Computed properties of Pb3GaPO7 (P63mc)

Pb3GaPO7 was derived from Ba3BPO7 (P63mc) by replacing B by Ga, then replacing Ba by Pb.

How was it computed?
The geometry is from PBE (VASP, 520 eV cutoff) under symmetry constraints. Single-point runs followed with the hybrid PBE0@PBE (GPAW). Values from the machine-learned potential MACE-MPA-0 follow a separate relaxation.

Computing times, on virtual CPUs of a shared server
Method | k-points | One run
PBE (VASP) | 4×4×2 | not given
r2SCAN (VASP) | 4×4×2 | not given
PBE0@PBE (GPAW) | 2×2×1 | 3.7 min on 6 CPUs
MACE-MPA-0 | n/a | 1.1 s on 1 CPU
One run is the wall time to compute the 24-atom cell from scratch, at fixed geometry with those k-points, plus any analysis of its bands, orbitals and charges, which differs between methods.

A machine-learned potential finds that this structure, once disturbed, distorts and gains at least 70 meV per atom. Spin-orbit coupling is left out of the properties listed below, though the crystal holds Pb. The formation energy's elemental references include orthorhombic P.

What does the calculation predict?
Band gap (eV): PBE gives 2.57, PBE0@PBE gives 4.45
Formation energy (eV/atom): PBE gives −1.578, MACE-MPA-0 gives −1.731
Volume per atom (Å³): PBE gives 16.92, MACE-MPA-0 gives 17.43
Harmonic-mean electron mass (m_e): PBE gives 0.599

In PBE the gap is direct; the valence edge is mainly O p.

What is known of its stability?
At 0 K, MACE-MPA-0 finds it unstable, with imaginary vibration at the zone centre (down to 165i cm⁻¹).

Where are the atoms?
data_Pb3GaPO7
_symmetry_space_group_name_H-M 'P63mc'
_symmetry_Int_Tables_number 186
_cell_length_a 5.869
_cell_length_b 5.869
_cell_length_c 13.615
_cell_angle_alpha 90
_cell_angle_beta 90
_cell_angle_gamma 120
loop_
_atom_site_label
_atom_site_fract_x
_atom_site_fract_y
_atom_site_fract_z
Ga1 0.6667 0.3333 0.2254
O1 0.0172 0.5086 0.2408
O2 0 0 0.3825
O3 0.2907 0.1453 0.0337
P1 0 0 0.496
Pb1 0 0 0.2205
Pb2 0.3333 0.6667 0.3933
Pb3 0.3333 0.6667 0.1122